Relaxed structures: Ti2C

In Ti2C, a fraction x of the Ti atoms was replaced by Ta. Every composition used one cell of 12 atoms with 8 of these sites, and the atoms and the lattice relaxed.

Ti2C (P-3m1), relaxed in GAM (VASP):
{"group": "P-3m1", "cell": {"a": 3.045, "c": 4.891}, "sites": [["C", "1a", 0, 0, 0], ["Ti", "2d", "1/3", "2/3", 0.2377]]}

TaTi3C2 (P-3m1), relaxed in PBEsol (our DFT code):
{"group": "P-3m1", "cell": {"a": 6.074, "c": 4.865}, "sites": [["C", "1a", 0, 0, 0], ["C", "3e", 0, 0.5, 0], ["Ta", "2d", "1/3", "2/3", 0.7497], ["Ti", "6i", 0.1656, 0.3312, 0.2437]]}

TaTi3C2 (P-3m1), relaxed in GAM (VASP):
{"group": "P-3m1", "cell": {"a": 6.088, "c": 4.886}, "sites": [["C", "1a", 0, 0, 0], ["C", "3e", 0, 0.5, 0], ["Ta", "2d", "1/3", "2/3", 0.2473], ["Ti", "6i", 0.1655, 0.331, 0.755]]}

Ta5Ti3C4 (Cm), relaxed in PBEsol (our DFT code):
{"group": "Cm", "cell": {"a": 10.668, "b": 6.098, "c": 4.892, "beta": 91.6}, "sites": [["C", "2a", 0.0003, 0.5, 0.0025], ["C", "2a", 0.4999, 0.5, 0.0001], ["C", "4b", 0.2501, 0.2503, 0.0015], ["Ta", "2a", 0.3291, 0, 0.7433], ["Ta", "4b", 0.0812, 0.2491, 0.7499], ["Ta", "4b", 0.4187, 0.2506, 0.2515], ["Ti", "2a", 0.1702, 0, 0.2495], ["Ti", "2a", 0.1711, 0.5, 0.2473], ["Ti", "2a", 0.3295, 0.5, 0.7515]]}

Ta5Ti3C4 (Cm), relaxed in GAM (VASP):
{"group": "Cm", "cell": {"a": 10.658, "b": 6.096, "c": 4.916, "beta": 91.32}, "sites": [["C", "2a", 0.0008, 0.5, 0.0037], ["C", "2a", 0.4999, 0.5, 0.999], ["C", "4b", 0.2499, 0.2507, 0.0022], ["Ta", "2a", 0.3299, 0, 0.7456], ["Ta", "4b", 0.0818, 0.2491, 0.7514], ["Ta", "4b", 0.4179, 0.2505, 0.2479], ["Ti", "2a", 0.1695, 0, 0.2509], ["Ti", "2a", 0.1705, 0.5, 0.2497], ["Ti", "2a", 0.3301, 0.5, 0.7479]]}

Ta5Ti3C4 (Cm), relaxed in r2SCAN+SOC (our DFT code):
{"group": "Cm", "cell": {"a": 10.722, "b": 6.149, "c": 4.914, "beta": 91.13}, "sites": [["C", "2a", 0, 0.5, 0.0023], ["C", "2a", 0.4999, 0.5, 0.0001], ["C", "4b", 0.2502, 0.2498, 0.0011], ["Ta", "2a", 0.3299, 0, 0.7425], ["Ta", "4b", 0.082, 0.2492, 0.7507], ["Ta", "4b", 0.4178, 0.2506, 0.2509], ["Ti", "2a", 0.1695, 0, 0.2518], ["Ti", "2a", 0.1705, 0.5, 0.2486], ["Ti", "2a", 0.3302, 0.5, 0.7492]]}

Ta5Ti3C4 (Cm), relaxed in HSE06 (our DFT code):
{"group": "Cm", "cell": {"a": 10.687, "b": 6.145, "c": 4.91, "beta": 90.77}, "sites": [["C", "2a", 0.0002, 0.5, 0.0028], ["C", "2a", 0.4999, 0.5, 0.9996], ["C", "4b", 0.2501, 0.2501, 0.0018], ["Ta", "2a", 0.3308, 0, 0.7426], ["Ta", "4b", 0.0828, 0.2496, 0.7508], ["Ta", "4b", 0.4173, 0.2506, 0.2504], ["Ti", "2a", 0.1686, 0, 0.2498], ["Ti", "2a", 0.1695, 0.5, 0.2476], ["Ti", "2a", 0.3308, 0.5, 0.7516]]}

Ta3TiC2 (P-3m1), relaxed in PBEsol (our DFT code):
{"group": "P-3m1", "cell": {"a": 6.148, "c": 4.899}, "sites": [["C", "1a", 0, 0, 0], ["C", "3e", 0, 0.5, 0], ["Ta", "6i", 0.1678, 0.3355, 0.2529], ["Ti", "2d", "1/3", "2/3", 0.7505]]}

Ta3TiC2 (P-3m1), relaxed in GAM (VASP):
{"group": "P-3m1", "cell": {"a": 6.14, "c": 4.923}, "sites": [["C", "1a", 0, 0, 0], ["C", "3e", 0, 0.5, 0], ["Ta", "6i", 0.1678, 0.3355, 0.2506], ["Ti", "2d", "1/3", "2/3", 0.748]]}

Ta2C (P-3m1), relaxed in GAM (VASP):
{"group": "P-3m1", "cell": {"a": 3.086, "c": 4.943}, "sites": [["C", "1a", 0, 0, 0], ["Ta", "2d", "1/3", "2/3", 0.7486]]}
